Sr2CuNi2 (Immm)

Sr2CuNi2 was derived from Sr2IrNi2 (Immm) by replacing Ir by Cu.

Method
Structure relaxed by r2SCAN in a DFT program. Relaxed separately: PBEsol.

Computing times, on virtual CPUs of a shared Intel Xeon server
Method | k-points | One run
r2SCAN | 12×12×12 | 3.5 min on 1 CPU
PBEsol | 12×12×12 | 1.7 min on 1 CPU
One run is the wall time to compute the 5-atom cell from scratch, at fixed geometry with those k-points, plus any analysis of its bands, orbitals and charges, which differs between methods.

The properties listed below are for a state with no moment on Ni. The plasma energy is the unscreened one, from the bands' slopes on the Fermi surface, which was sampled on a fine grid of its own, and not on the k-mesh. It is not the plasmon's energy, which is shifted by transitions between bands. Among metals that have been measured, Drude fits to optical data mostly come within 10% of such values for simple and noble metals. They are up to about 40% lower for transition metals and their compounds, and lower still for strongly correlated ones. The mean over directions is a root mean square. The resistivity is only the part that phonons cause in a perfect, ordered crystal, by the Boltzmann equation with harmonic phonons and no thermal expansion. In tests, half of 74 compounds measured 1.1 to 2 times r2SCAN's value, or 1.2 to 2.1 times PBEsol's, in part from their defects. A quarter measured more, carbides often several times as much, and a few about a third less than was computed. The mean over directions is the inverse of the mean conductivity, and is near a polycrystal's value.

Properties
Method | Formation energy (eV/atom) | Volume per atom (Å³) | Resistivity from phonons at 300 K (mean over directions), in μΩ cm | Drude plasma energy (mean over directions), in eV
r2SCAN | 0.034 | 21.01 | n/a | 3.47
PBEsol | 0.001 | 20.10 | 17.9 | 3.48

It has no band gap in r2SCAN.

Stability
At 0 K, r2SCAN finds an imaginary vibration in a supercell of 320 atoms, which may only come from too few k-points, though PBEsol finds no imaginary vibration in a supercell of 320 atoms. In r2SCAN it is unstable against its elements.

Structure
The crystal is orthorhombic (Immm). Its primitive cell in extended XYZ format, in Å:
5
Lattice="-2.1535 2.6536 4.596 2.1535 -2.6536 4.596 2.1535 2.6536 -4.596" pbc="T T T"
Ni 0 1.2 0
Ni 0 4.107 0
Sr 0 0 2.852
Sr 0 0 6.34
Cu 2.153 0 0